Computed properties of Cu4SO3 (I-42m)

Cu4SO3 was modelled from CuO (C2/c) by replacing 25% of the O by S in an ordered pattern.

How was it computed?
r2SCAN: meta-GGA DFT (our DFT code), gave the structure
HSE06: hybrid DFT (our DFT code), relaxed for itself
PBEsol: plane-wave DFT (our DFT code), relaxed for itself

Computing times, on virtual CPUs of a shared AMD EPYC server
Method | k-points | One run
r2SCAN (our DFT code) | 9×9×9 | 1.7 min on 1 CPU
PBEsol (our DFT code) | 9×9×9 | 53 s on 1 CPU
r2SCAN+D4 (our DFT code) | 9×9×9 | 65 s on 1 CPU
HSE06 (our DFT code) | 7×7×7 | 80 s on 6 CPUs
RPA@r2SCAN (VASP) | n/a | not given
PBEsol+DMFT (w2dynamics) | 8×8×8 | not given
One run is the wall time to compute the 8-atom cell from scratch, at fixed geometry with those k-points, plus any analysis of its bands, orbitals and charges, which differs between methods. The RPA's time for a cell covers about twenty starts of its program, on the primitive cell and several k-meshes, which count as one run. DMFT's k-points and times are for primitive cells, which can have fewer atoms, and one run covers its bands and all the iterations of its loop.

The formation energy's elemental references include the S8 molecule. HSE06 tends to make a metal's bands too wide and its moments too large, so a GGA is often nearer to measurement. The density of states is a broadened average over interpolated bands, and can be 20% or more from the value at the Fermi level itself.

Where are the atoms?
The crystal is tetragonal (I-42m). Its primitive cell in fractional coordinates:
a, b, c = 4.275, 4.275, 6.181 Å; α, β, γ = 110.23°, 110.23°, 90°
S 0.375 0.375 0.75
O 0.875 0.875 0.75
O 0.1272 0.1272 0.2545
O 0.6228 0.6228 0.2455
Cu 0.2408 0.2408 0.0161
Cu 0.7753 0.7753 0.0161
Cu 0.5092 0.9747 0.4839
Cu 0.9747 0.5092 0.4839

What does the calculation predict?
Property | r2SCAN | HSE06 | PBEsol
Formation energy (eV/atom) | −0.515 | −0.250 | −0.436
Volume per atom (Å³) | 12.31 | 12.48 | 12.17
Density of states within 0.4 eV of E_F (states/eV per atom) | 0.50 | 0.38 | 0.50

It has no band gap in r2SCAN, and the states at the Fermi level are mainly Cu d and O p. It has none in HSE06 either. Dynamical mean-field theory (PBEsol+DMFT in w2dynamics; U = 9.4 eV and J = 0.98 eV on Cu d; a static U of 8 eV on O p and 3 eV on S p) describes the paramagnet at 600 K. Such results depend on U and J, and some true Mott insulators stay metals. The paramagnet is a Fermi liquid. It has a mass enhancement of 1.1 and no large unscreened d moment.

What is known of its stability?
At 0 K, r2SCAN finds no imaginary vibration at the zone centre, though PBEsol finds almost no stiffness against one strain. Its r2SCAN energy of mixing from CuO and CuS in the P42/mmc structure is +74 meV/atom. The RPA's numerical error is about 5 meV per atom in a crystal with a clear gap and 15 in one without, or at times three times that, so it doesn't resolve smaller differences. In RPA@r2SCAN (VASP), at the r2SCAN geometry, this crystal's formation energy from the elements is −0.484 eV/atom, and its energy of mixing from CuO and CuS in the P42/mmc structure is 74.1 meV/atom.